Relaxed structures: Be3ZnO4

In Be3ZnO4, one O atom in 16 (next to 4 Be) was replaced by N, F or Cl. All runs used one cell of 32 atoms, in which the atoms and the lattice relaxed.

N substituting for O (next to 4 Be) in Be3ZnO4 (Amm2), 1 in 16, spin-polarized, relaxed in PBE (VASP):
{"group": "Imm2", "cell": {"a": 6.77, "b": 11.262, "c": 7.326}, "sites": [["Be", "4c", 0.1701, 0, 0.5097], ["Be", "4c", 0.1724, 0.5, 0.4985], ["Be", "4d", 0, 0.1282, 0.1773], ["Be", "4d", 0, 0.3757, 0.1828], ["Be", "8e", 0.1702, 0.2498, 0.497], ["N", "2a", 0, 0, 0.2988], ["O", "2a", 0, 0, 0.6577], ["O", "2b", 0, 0.5, 0.3076], ["O", "2b", 0, 0.5, 0.647], ["O", "4d", 0, 0.2506, 0.6473], ["O", "4d", 0, 0.2525, 0.3071], ["O", "8e", 0.1988, 0.3756, 0.0211], ["O", "8e", 0.1996, 0.1264, 0.0189], ["Zn", "4d", 0, 0.128, 0.8248], ["Zn", "4d", 0, 0.3758, 0.823]]}

F substituting for O (next to 4 Be) in Be3ZnO4 (Amm2), 1 in 16, relaxed in PBE (VASP):
{"group": "Imm2", "cell": {"a": 6.919, "b": 11.158, "c": 7.394}, "sites": [["Be", "4c", 0.1738, 0.5, 0.5024], ["Be", "4c", 0.2083, 0, 0.5348], ["Be", "4d", 0, 0.1342, 0.1595], ["Be", "4d", 0, 0.3719, 0.1902], ["Be", "8e", 0.1704, 0.247, 0.5031], ["F", "2a", 0, 0, 0.2508], ["O", "2a", 0, 0, 0.5937], ["O", "2b", 0, 0.5, 0.3116], ["O", "2b", 0, 0.5, 0.6486], ["O", "4d", 0, 0.2453, 0.6507], ["O", "4d", 0, 0.2454, 0.3112], ["O", "8e", 0.1884, 0.374, 0.0298], ["O", "8e", 0.2002, 0.1294, 0.0215], ["Zn", "4d", 0, 0.1114, 0.8169], ["Zn", "4d", 0, 0.3721, 0.8232]]}

Cl substituting for O (next to 4 Be) in Be3ZnO4 (Amm2), 1 in 16, relaxed in PBE (VASP):
{"group": "Imm2", "cell": {"a": 6.848, "b": 11.374, "c": 7.555}, "sites": [["Be", "4c", 0.1728, 0.5, 0.4966], ["Be", "4c", 0.1986, 0, 0.5477], ["Be", "4d", 0, 0.151, 0.1474], ["Be", "4d", 0, 0.3754, 0.1865], ["Be", "8e", 0.1731, 0.2492, 0.4985], ["Cl", "2a", 0, 0, 0.299], ["O", "2a", 0, 0, 0.6581], ["O", "2b", 0, 0.5, 0.3092], ["O", "2b", 0, 0.5, 0.6393], ["O", "4d", 0, 0.2518, 0.3027], ["O", "4d", 0, 0.2545, 0.6378], ["O", "8e", 0.1944, 0.3747, 0.0351], ["O", "8e", 0.196, 0.129, 0.0123], ["Zn", "4d", 0, 0.1338, 0.8146], ["Zn", "4d", 0, 0.3784, 0.8221]]}
